Magnetic moments of GdGaB4 (Cmmm)

The starting structure is that of LuAlB4 (Cmmm), with Lu replaced by Gd, and Al replaced by Ga.

Method
VASP relaxed the atoms and the lattice in PBE+U, with PBE PAW potentials (B, Ga_d, Gd), a 520 eV cutoff, Gaussian smearing of 0.1 eV, U = 6 eV on Gd f and 5×5×4 k-points along the computed cell's own vectors. The spins are collinear and spin–orbit coupling is left out, so no moment has an orbital part. An atom's moment is the part within a sphere round it, so the atoms' moments needn't add up to the cell's. In a test, a search of spin orders like the one below ended with antiparallel spins for three in four known antiferromagnets, and with parallel ones for seven in eight ferromagnets.

Computing times, on virtual CPUs of a shared server
Method | k-points | Work | Runs | Total CPU time
PBE+U (VASP) | 5×5×4 | 1 cell of 24 atoms, relaxed | 9 | 14 h
A total includes any relaxation, mostly from another method's geometry, and further runs for band edges, spin states, other properties or references, whose cells and meshes can differ.

The PBE+U formation energy is against the pure elements, each relaxed by the same method, and has no fitted corrections. In a test on known compounds, such values lay typically 0.05 eV per atom from measured enthalpies, and over 0.18 in one case of ten. It doesn't show whether the crystal is stable against other compounds.

Structure
The crystal is orthorhombic (Cmmm). Its 24-atom cell in JSON:
{"lattice_angstrom": [[3.6797, -4.703, 0.0], [3.6797, 4.703, 0.0], [0.0, 0.0, 7.5134]], "species": ["B", "B", "B", "B", "B", "B", "B", "B", "B", "B", "B", "B", "B", "B", "B", "B", "Ga", "Ga", "Ga", "Ga", "Gd", "Gd", "Gd", "Gd"], "fractional": [[0.8812, 0.5619, 0.25], [0.4088, 0.5912, 0.25], [0.88, 0.88, 0.25], [0.5619, 0.8812, 0.25], [0.4381, 0.1188, 0.25], [0.12, 0.12, 0.25], [0.5912, 0.4088, 0.25], [0.1188, 0.4381, 0.25], [0.8812, 0.5619, 0.75], [0.4088, 0.5912, 0.75], [0.88, 0.88, 0.75], [0.5619, 0.8812, 0.75], [0.4381, 0.1188, 0.75], [0.12, 0.12, 0.75], [0.5912, 0.4088, 0.75], [0.1188, 0.4381, 0.75], [0.6854, 0.6854, 0.0], [0.3146, 0.3146, 0.0], [0.6854, 0.6854, 0.5], [0.3146, 0.3146, 0.5], [0.2006, 0.7994, 0.0], [0.7994, 0.2006, 0.0], [0.2006, 0.7994, 0.5], [0.7994, 0.2006, 0.5]]}

Spin moments in μB, in the same order of atoms:
PBE+U: 0.00 0.00 0.00 0.00 0.00 0.00 0.00 0.00 0.00 0.00 0.00 0.00 0.00 0.00 0.00 0.00 0.00 0.00 0.00 0.00 6.87 −6.87 −6.87 6.87

Results
Property | Method and value
Net spin moment of the 24-atom cell | PBE+U gives 0.00 μB
Formation energy | PBE+U gives −0.258 eV/atom
Volume | PBE+U gives 10.84 Å³ per atom

In PBE+U the state given has antiparallel spins that cancel, and no gap or one of under 0.1 eV. Its spins started with sizes of 7 μB on Gd. The cell was doubled to hold this order. The crystal was first relaxed from a start with parallel spins, and two other patterns of signs were then tried at that geometry. The lower lay 4 meV per atom of Gd below the first state, so it was relaxed in its turn and is the one given. The first had parallel spins, with a net moment of 28.17 μB for this cell. So small a difference leaves the true order open. The relaxation kept the symmetry of the atoms and their starting spins. Any distortions of under 0.02 Å were then averaged out.